Relaxed structures: WSnS4

In WSnS4, one S atom in 24 (site 3 of 4) was replaced by P, Cl or Se. All runs used one cell of 36 atoms, in which the atoms and the lattice relaxed.

WSnS4 (P-3m1), relaxed in r2SCAN+D3(BJ) (our DFT code):
{"group": "P-3m1", "cell": {"a": 3.365, "c": 24.637}, "sites": [["S", "2d", "1/3", "2/3", 0.3159], ["S", "2d", "1/3", "2/3", 0.4376], ["S", "2d", "1/3", "2/3", 0.8066], ["S", "2d", "1/3", "2/3", 0.9387], ["Sn", "2d", "1/3", "2/3", 0.1273], ["W", "2d", "1/3", "2/3", 0.6232]]}

WSnS4 (P-3m1), relaxed in rVV10 (our DFT code):
{"group": "P-3m1", "cell": {"a": 3.426, "c": 24.548}, "sites": [["S", "2d", "1/3", "2/3", 0.059], ["S", "2d", "1/3", "2/3", 0.1943], ["S", "2d", "1/3", "2/3", 0.5617], ["S", "2d", "1/3", "2/3", 0.6854], ["Sn", "2d", "1/3", "2/3", 0.8735], ["W", "2d", "1/3", "2/3", 0.3765]]}

WSnS4 (P-3m1), relaxed in LDA (VASP):
{"group": "P-3m1", "cell": {"a": 3.336, "c": 23.702}, "sites": [["S", "2d", "1/3", "2/3", 0.0554], ["S", "2d", "1/3", "2/3", 0.1939], ["S", "2d", "1/3", "2/3", 0.5618], ["S", "2d", "1/3", "2/3", 0.6879], ["Sn", "2d", "1/3", "2/3", 0.8754], ["W", "2d", "1/3", "2/3", 0.3752]]}

WSnS4 (P-3m1), relaxed in r2SCAN+rVV10 (our DFT code):
{"group": "P-3m1", "cell": {"a": 3.369, "c": 24.738}, "sites": [["S", "2d", "1/3", "2/3", 0.3161], ["S", "2d", "1/3", "2/3", 0.4375], ["S", "2d", "1/3", "2/3", 0.8067], ["S", "2d", "1/3", "2/3", 0.9385], ["Sn", "2d", "1/3", "2/3", 0.1274], ["W", "2d", "1/3", "2/3", 0.6232]]}

P substituting for S (site 3 of 4) in WSnS4 (P-3m1), 1 in 24, spin-polarized, relaxed in r2SCAN+D3(BJ) (our DFT code):
{"group": "P31m", "cell": {"a": 5.846, "c": 24.491}, "sites": [["P", "1a", 0, 0, 0.4377], ["S", "1a", 0, 0, 0.3164], ["S", "1a", 0, 0, 0.8059], ["S", "1a", 0, 0, 0.9386], ["S", "2b", "1/3", "2/3", 0.3167], ["S", "2b", "1/3", "2/3", 0.438], ["S", "2b", "1/3", "2/3", 0.8059], ["S", "2b", "1/3", "2/3", 0.9386], ["S", "3c", 0, 0.3325, 0.561], ["S", "3c", 0, 0.333, 0.0619], ["S", "3c", 0, 0.3336, 0.6831], ["S", "3c", 0, 0.3337, 0.1947], ["Sn", "1a", 0, 0, 0.1285], ["Sn", "2b", "1/3", "2/3", 0.1283], ["Sn", "3c", 0, 0.3333, 0.8724], ["W", "1a", 0, 0, 0.6222], ["W", "2b", "1/3", "2/3", 0.6219], ["W", "3c", 0, 0.3331, 0.3776]]}

P substituting for S (site 3 of 4) in WSnS4 (P-3m1), 1 in 24, spin-polarized, relaxed in rVV10 (our DFT code):
{"group": "P31m", "cell": {"a": 5.95, "c": 24.447}, "sites": [["P", "1a", 0, 0, 0.5624], ["S", "1a", 0, 0, 0.059], ["S", "1a", 0, 0, 0.1947], ["S", "1a", 0, 0, 0.6854], ["S", "2b", "1/3", "2/3", 0.059], ["S", "2b", "1/3", "2/3", 0.1947], ["S", "2b", "1/3", "2/3", 0.5619], ["S", "2b", "1/3", "2/3", 0.685], ["S", "3c", 0, 0.3325, 0.4392], ["S", "3c", 0, 0.3328, 0.9404], ["S", "3c", 0, 0.3336, 0.3153], ["S", "3c", 0, 0.3339, 0.8047], ["Sn", "1a", 0, 0, 0.8723], ["Sn", "2b", "1/3", "2/3", 0.8726], ["Sn", "3c", 0, 0.3333, 0.1267], ["W", "1a", 0, 0, 0.377], ["W", "2b", "1/3", "2/3", 0.3773], ["W", "3c", 0, 0.3331, 0.6232]]}

P substituting for S (site 3 of 4) in WSnS4 (P-3m1), 1 in 24, spin-polarized, relaxed in r2SCAN+rVV10 (our DFT code):
{"group": "P31m", "cell": {"a": 5.851, "c": 24.603}, "sites": [["P", "1a", 0, 0, 0.5625], ["S", "1a", 0, 0, 0.0616], ["S", "1a", 0, 0, 0.1939], ["S", "1a", 0, 0, 0.6834], ["S", "2b", "1/3", "2/3", 0.0616], ["S", "2b", "1/3", "2/3", 0.1939], ["S", "2b", "1/3", "2/3", 0.5622], ["S", "2b", "1/3", "2/3", 0.6831], ["S", "3c", 0, 0.3326, 0.4388], ["S", "3c", 0, 0.333, 0.9379], ["S", "3c", 0, 0.3336, 0.3171], ["S", "3c", 0, 0.3337, 0.8055], ["Sn", "1a", 0, 0, 0.8715], ["Sn", "2b", "1/3", "2/3", 0.8717], ["Sn", "3c", 0, 0.3333, 0.1276], ["W", "1a", 0, 0, 0.3779], ["W", "2b", "1/3", "2/3", 0.3781], ["W", "3c", 0, 0.3333, 0.6224]]}

Cl substituting for S (site 3 of 4) in WSnS4 (P-3m1), 1 in 24, relaxed in r2SCAN+D3(BJ) (our DFT code):
{"group": "P31m", "cell": {"a": 5.853, "c": 24.542}, "sites": [["Cl", "1a", 0, 0, 0.4401], ["S", "1a", 0, 0, 0.3189], ["S", "1a", 0, 0, 0.8066], ["S", "1a", 0, 0, 0.9391], ["S", "2b", "1/3", "2/3", 0.3149], ["S", "2b", "1/3", "2/3", 0.4367], ["S", "2b", "1/3", "2/3", 0.8066], ["S", "2b", "1/3", "2/3", 0.9391], ["S", "3c", 0, 0.6662, 0.0612], ["S", "3c", 0, 0.6666, 0.5621], ["S", "3c", 0, 0.6667, 0.6837], ["S", "3c", 0, 0.6673, 0.1939], ["Sn", "1a", 0, 0, 0.1271], ["Sn", "2b", "1/3", "2/3", 0.1274], ["Sn", "3c", 0, 0.6667, 0.8729], ["W", "1a", 0, 0, 0.6229], ["W", "2b", "1/3", "2/3", 0.6228], ["W", "3c", 0, 0.6564, 0.3762]]}

Cl substituting for S (site 3 of 4) in WSnS4 (P-3m1), 1 in 24, relaxed in rVV10 (our DFT code):
{"group": "P31m", "cell": {"a": 5.956, "c": 24.456}, "sites": [["Cl", "1a", 0, 0, 0.4409], ["S", "1a", 0, 0, 0.3174], ["S", "1a", 0, 0, 0.8057], ["S", "1a", 0, 0, 0.9416], ["S", "2b", "1/3", "2/3", 0.313], ["S", "2b", "1/3", "2/3", 0.4372], ["S", "2b", "1/3", "2/3", 0.8057], ["S", "2b", "1/3", "2/3", 0.9416], ["S", "3c", 0, 0.3322, 0.1949], ["S", "3c", 0, 0.3333, 0.6853], ["S", "3c", 0, 0.3335, 0.5615], ["S", "3c", 0, 0.3342, 0.0588], ["Sn", "1a", 0, 0, 0.126], ["Sn", "2b", "1/3", "2/3", 0.1267], ["Sn", "3c", 0, 0.3333, 0.8738], ["W", "1a", 0, 0, 0.6233], ["W", "2b", "1/3", "2/3", 0.6233], ["W", "3c", 0, 0.3444, 0.3756]]}

Cl substituting for S (site 3 of 4) in WSnS4 (P-3m1), 1 in 24, relaxed in r2SCAN+rVV10 (our DFT code):
{"group": "P31m", "cell": {"a": 5.858, "c": 24.632}, "sites": [["Cl", "1a", 0, 0, 0.56], ["S", "1a", 0, 0, 0.061], ["S", "1a", 0, 0, 0.1933], ["S", "1a", 0, 0, 0.681], ["S", "2b", "1/3", "2/3", 0.061], ["S", "2b", "1/3", "2/3", 0.1933], ["S", "2b", "1/3", "2/3", 0.5634], ["S", "2b", "1/3", "2/3", 0.6849], ["S", "3c", 0, 0.3327, 0.8062], ["S", "3c", 0, 0.3334, 0.3165], ["S", "3c", 0, 0.3334, 0.4378], ["S", "3c", 0, 0.3338, 0.9386], ["Sn", "1a", 0, 0, 0.8729], ["Sn", "2b", "1/3", "2/3", 0.8726], ["Sn", "3c", 0, 0.3333, 0.1271], ["W", "1a", 0, 0, 0.3772], ["W", "2b", "1/3", "2/3", 0.3772], ["W", "3c", 0, 0.3437, 0.6237]]}

Se substituting for S (site 3 of 4) in WSnS4 (P-3m1), 1 in 24, relaxed in r2SCAN+D3(BJ) (our DFT code):
{"group": "P31m", "cell": {"a": 5.84, "c": 24.692}, "sites": [["S", "1a", 0, 0, 0.0612], ["S", "1a", 0, 0, 0.1929], ["S", "1a", 0, 0, 0.6841], ["S", "2b", "1/3", "2/3", 0.0612], ["S", "2b", "1/3", "2/3", 0.1929], ["S", "2b", "1/3", "2/3", 0.5643], ["S", "2b", "1/3", "2/3", 0.6861], ["S", "3c", 0, 0.6662, 0.4362], ["S", "3c", 0, 0.6664, 0.939], ["S", "3c", 0, 0.6668, 0.3149], ["S", "3c", 0, 0.6671, 0.8073], ["Se", "1a", 0, 0, 0.5585], ["Sn", "1a", 0, 0, 0.8733], ["Sn", "2b", "1/3", "2/3", 0.8731], ["Sn", "3c", 0, 0.6667, 0.127], ["W", "1a", 0, 0, 0.3756], ["W", "2b", "1/3", "2/3", 0.3755], ["W", "3c", 0, 0.6612, 0.6251]]}

Se substituting for S (site 3 of 4) in WSnS4 (P-3m1), 1 in 24, relaxed in rVV10 (our DFT code):
{"group": "P31m", "cell": {"a": 5.945, "c": 24.615}, "sites": [["S", "1a", 0, 0, 0.0588], ["S", "1a", 0, 0, 0.1937], ["S", "1a", 0, 0, 0.6852], ["S", "2b", "1/3", "2/3", 0.0588], ["S", "2b", "1/3", "2/3", 0.1937], ["S", "2b", "1/3", "2/3", 0.5637], ["S", "2b", "1/3", "2/3", 0.6874], ["S", "3c", 0, 0.3327, 0.8065], ["S", "3c", 0, 0.3333, 0.3136], ["S", "3c", 0, 0.3338, 0.9414], ["S", "3c", 0, 0.3338, 0.4368], ["Se", "1a", 0, 0, 0.5574], ["Sn", "1a", 0, 0, 0.8742], ["Sn", "2b", "1/3", "2/3", 0.8739], ["Sn", "3c", 0, 0.3333, 0.1262], ["W", "1a", 0, 0, 0.3753], ["W", "2b", "1/3", "2/3", 0.3753], ["W", "3c", 0, 0.3392, 0.6254]]}

Se substituting for S (site 3 of 4) in WSnS4 (P-3m1), 1 in 24, relaxed in LDA (VASP):
{"group": "P31m", "cell": {"a": 5.789, "c": 23.765}, "sites": [["S", "1a", 0, 0, 0.3122], ["S", "1a", 0, 0, 0.8067], ["S", "1a", 0, 0, 0.9447], ["S", "2b", "1/3", "2/3", 0.3101], ["S", "2b", "1/3", "2/3", 0.4363], ["S", "2b", "1/3", "2/3", 0.8067], ["S", "2b", "1/3", "2/3", 0.9447], ["S", "3c", 0, 0.6661, 0.0551], ["S", "3c", 0, 0.6664, 0.5632], ["S", "3c", 0, 0.6667, 0.6888], ["S", "3c", 0, 0.6673, 0.1931], ["Se", "1a", 0, 0, 0.4424], ["Sn", "1a", 0, 0, 0.1239], ["Sn", "2b", "1/3", "2/3", 0.1242], ["Sn", "3c", 0, 0.6667, 0.8758], ["W", "1a", 0, 0, 0.626], ["W", "2b", "1/3", "2/3", 0.626], ["W", "3c", 0, 0.6613, 0.3734]]}

Se substituting for S (site 3 of 4) in WSnS4 (P-3m1), 1 in 24, relaxed in r2SCAN+rVV10 (our DFT code):
{"group": "P31m", "cell": {"a": 5.845, "c": 24.804}, "sites": [["S", "1a", 0, 0, 0.3161], ["S", "1a", 0, 0, 0.8073], ["S", "1a", 0, 0, 0.9386], ["S", "2b", "1/3", "2/3", 0.3141], ["S", "2b", "1/3", "2/3", 0.4355], ["S", "2b", "1/3", "2/3", 0.8073], ["S", "2b", "1/3", "2/3", 0.9386], ["S", "3c", 0, 0.333, 0.1925], ["S", "3c", 0, 0.3332, 0.6849], ["S", "3c", 0, 0.3336, 0.0612], ["S", "3c", 0, 0.3338, 0.5639], ["Se", "1a", 0, 0, 0.4414], ["Sn", "1a", 0, 0, 0.1267], ["Sn", "2b", "1/3", "2/3", 0.1269], ["Sn", "3c", 0, 0.3333, 0.873], ["W", "1a", 0, 0, 0.6244], ["W", "2b", "1/3", "2/3", 0.6244], ["W", "3c", 0, 0.3388, 0.375]]}
